Crystal record: Ta6WMo (I4/mmm)

The starting structure is a calculated one from the Alexandria database (agm005750878).

We optimised the atoms and lattice with plane-wave r2SCAN in our DFT code, keeping the symmetry. We then ran the hybrid HSE06 (our DFT code) on the result. For comparison we relaxed it with PBEsol (our DFT code) and the machine-learned potential SevenNet-l3i5.

Computing times, on virtual CPUs of a shared AMD EPYC server
Method | k-points | One run
r2SCAN (our DFT code) | 8×8×8 | 56 s on 1 CPU
r2SCAN (VASP) | 8×8×8 | not given
PBEsol (our DFT code) | 8×8×8 | 36 s on 1 CPU
r2SCAN+SOC (our DFT code) | 8×8×8 | 65 s on 2 CPUs
HSE06 (our DFT code) | 8×8×8 | 57 s on 12 CPUs
HISS (our DFT code) | 8×8×8 | 37 s on 12 CPUs
SevenNet-l3i5 | n/a | under 1 s on 1 CPU
One run is the wall time to compute the 8-atom cell from scratch, at fixed geometry with those k-points, plus any analysis of its bands, orbitals and charges, which differs between methods.

HSE06 tends to make a metal's bands too wide and its moments too large, so a GGA is often nearer to measurement. The density of states is a broadened average over interpolated bands, and can be 20% or more from the value at the Fermi level itself.

data_Ta6WMo
_symmetry_space_group_name_H-M 'I4/mmm'
_symmetry_Int_Tables_number 139
_cell_length_a 4.6
_cell_length_b 4.6
_cell_length_c 13.138
_cell_angle_alpha 90
_cell_angle_beta 90
_cell_angle_gamma 90
loop_
_atom_site_label
_atom_site_fract_x
_atom_site_fract_y
_atom_site_fract_z
Mo1 0 0 0.5
Ta1 0 0 0.2487
Ta2 0 0.5 0.1201
W1 0 0 0

At 0 K, PBEsol finds no imaginary vibration at the zone centre.

Property | r2SCAN | HSE06 | PBEsol | SevenNet-l3i5
Formation energy (eV/atom) | −0.071 | n/a | −0.070 | −0.058
Volume per atom (Å³) | 17.37 | n/a | 17.03 | 17.68
Bulk modulus (GPa) | n/a | n/a | 227 | 195
Density of states at E_F (states/eV per atom) | 1.06 | 0.91 | 1.07 | n/a
Shear modulus (GPa) | n/a | n/a | 56 | 33
Debye temperature from elasticity (K) | n/a | n/a | 241 | 187
Highest phonon at Γ (cm⁻¹) | n/a | n/a | 212 | 185

It has no band gap in r2SCAN, and the states at the Fermi level are mainly Ta d. It has none in HSE06 or HISS either. The force field EAM disagrees on the shear modulus, giving 78 GPa.